Relaxed structures: Cs3La3Si2I4

In Cs3La3Si2I4, one La atom in 6 (site 1 of 3) was replaced by Ca, Ba or Hf. All runs used one cell of 24 atoms, in which the atoms and the lattice relaxed.

Ca substituting for La (site 1 of 3) in Cs3La3Si2I4 (Cc), 1 in 6, spin-polarized, relaxed in PBE:
24
Lattice="5.109 -7.3264 0.0792 5.0634 7.2937 0.0486 -4.8997 -0.0154 14.7961" pbc="T T T"
I 2.071 -1.964 0.219
La 6.991 2.044 0.152
I 6.008 -1.165 0.62
I 4.049 3.191 1.655
Si 3.559 -5.497 2.462
La 3.949 -2.609 2.931
La 8.178 -1.108 3.06
I 1.084 -1.753 4.427
Cs 1.824 1.903 4.534
Si 5.996 -1.799 4.879
Cs 6.499 1.884 5.587
La 4.551 -2.124 7.544
Cs 3.748 5.572 7.458
I -0.353 1.934 7.625
I 3.58 1.082 7.942
I 1.657 -3.175 9.095
Si 1.037 5.569 9.819
Ca 1.48 2.574 10.288
La 5.681 1.065 10.446
I -1.364 1.693 11.761
Cs -0.734 -1.963 11.906
Si 3.519 1.722 12.317
Cs 3.994 -1.997 12.879
Cs 1.341 -5.674 14.814

Ba substituting for La (site 1 of 3) in Cs3La3Si2I4 (Cc), 1 in 6, spin-polarized, relaxed in PBE:
24
Lattice="5.2458 -7.3704 0.1453 5.1099 7.2735 0.065 -4.8703 -0.0361 14.9353" pbc="T T T"
Cs 1.165 1.634 0.065
I 2.241 -2 0.282
La 7.198 1.985 0.302
I 6.208 -1.235 0.72
I 4.168 3.176 1.677
Si 3.702 -5.529 2.596
La 4.095 -2.632 3.032
La 8.371 -1.166 3.182
I 1.157 -1.749 4.437
Cs 1.875 1.92 4.588
Si 6.16 -1.841 4.967
Cs 6.594 1.855 5.653
I -0.459 1.935 7.511
Cs 3.824 5.533 7.495
La 4.687 -2.15 7.62
I 3.712 1.032 8.033
I 1.722 -3.19 9.175
Si 1.055 5.595 9.804
Ba 1.478 2.404 10.423
La 5.831 1.001 10.609
I -1.572 1.636 11.928
Cs -0.607 -2.009 12.074
Si 3.777 1.609 12.616
Cs 4.292 -2.064 13.151

Hf substituting for La (site 1 of 3) in Cs3La3Si2I4 (Cc), 1 in 6, spin-polarized, relaxed in PBE:
24
Lattice="5.0753 -7.0647 -0.0438 5.2648 7.1992 0.1698 -4.9783 0.1542 14.4209" pbc="T T T"
I 1.968 -1.729 0.077
I 5.959 -0.996 0.514
I 4.106 3.169 1.643
Si 3.422 -5.268 2.149
La 3.853 -2.426 2.763
La 8.156 -0.936 2.905
I 0.926 -1.697 4.208
Cs 1.73 1.876 4.438
Si 5.935 -1.636 4.726
Cs 6.694 1.953 5.513
La 4.681 -1.972 7.433
Cs 3.904 5.412 7.363
I 3.48 1.38 7.785
I -0.264 1.819 7.931
I 1.754 -2.996 8.962
Si 1.325 5.307 9.897
La 5.712 1.199 9.973
Hf 1.733 2.764 10.103
Cs -0.737 -1.597 11.472
Si 3.616 2.108 11.791
I -0.445 2.028 11.941
Cs 3.937 -1.527 12.565
Cs 1.208 -5.018 14.161
La 2.028 2.379 14.374
